Relaxed structures: InGa2Sb3

In InGa2Sb3, every Sb atom was replaced by P or As. Each began in the structure of InGa2Sb3, and the atoms and the lattice relaxed within its symmetry.

InGa2Sb3 (P63mc), relaxed in PBE+D3(BJ) (CP2K):
{"group": "P6_3mc", "cell": {"a": 4.439, "c": 22.013}, "sites": [["Ga", "2b", "1/3", "2/3", 0.336], ["Ga", "2b", "1/3", "2/3", 0.9967], ["In", "2b", "1/3", "2/3", 0.6684], ["Sb", "2b", "1/3", "2/3", 0.1185], ["Sb", "2b", "1/3", "2/3", 0.4581], ["Sb", "2b", "1/3", "2/3", 0.7973]]}

InGa2As3 (P63mc), relaxed in PBE+D3(BJ) (CP2K):
{"group": "P6_3mc", "cell": {"a": 4.114, "c": 20.479}, "sites": [["As", "2b", "1/3", "2/3", 0.1178], ["As", "2b", "1/3", "2/3", 0.458], ["As", "2b", "1/3", "2/3", 0.7973], ["Ga", "2b", "1/3", "2/3", 0.3362], ["Ga", "2b", "1/3", "2/3", 0.9976], ["In", "2b", "1/3", "2/3", 0.6681]]}

InGa2As3 (P63mc), held on the lattice of InGa2Sb3, relaxed in PBE (VASP):
{"group": "P6_3mc", "cell": {"a": 4.482, "c": 22.193}, "sites": [["As", "2b", "1/3", "2/3", 0.1193], ["As", "2b", "1/3", "2/3", 0.4583], ["As", "2b", "1/3", "2/3", 0.7968], ["Ga", "2b", "1/3", "2/3", 0.3366], ["Ga", "2b", "1/3", "2/3", 0.9981], ["In", "2b", "1/3", "2/3", 0.6658]]}

InGa2As3 (P63mc), held on the lattice of InGa2Sb3, relaxed in r2SCAN (VASP):
{"group": "P6_3mc", "cell": {"a": 4.422, "c": 21.969}, "sites": [["As", "2b", "1/3", "2/3", 0.119], ["As", "2b", "1/3", "2/3", 0.4582], ["As", "2b", "1/3", "2/3", 0.7971], ["Ga", "2b", "1/3", "2/3", 0.337], ["Ga", "2b", "1/3", "2/3", 0.9978], ["In", "2b", "1/3", "2/3", 0.6659]]}

InGa2As3 (P63mc), held on the lattice of InGa2Sb3, relaxed in PBE+D3(BJ) (CP2K):
{"group": "P6_3mc", "cell": {"a": 4.439, "c": 22.014}, "sites": [["As", "2b", "1/3", "2/3", 0.1188], ["As", "2b", "1/3", "2/3", 0.4583], ["As", "2b", "1/3", "2/3", 0.7967], ["Ga", "2b", "1/3", "2/3", 0.3371], ["Ga", "2b", "1/3", "2/3", 0.9982], ["In", "2b", "1/3", "2/3", 0.6659]]}
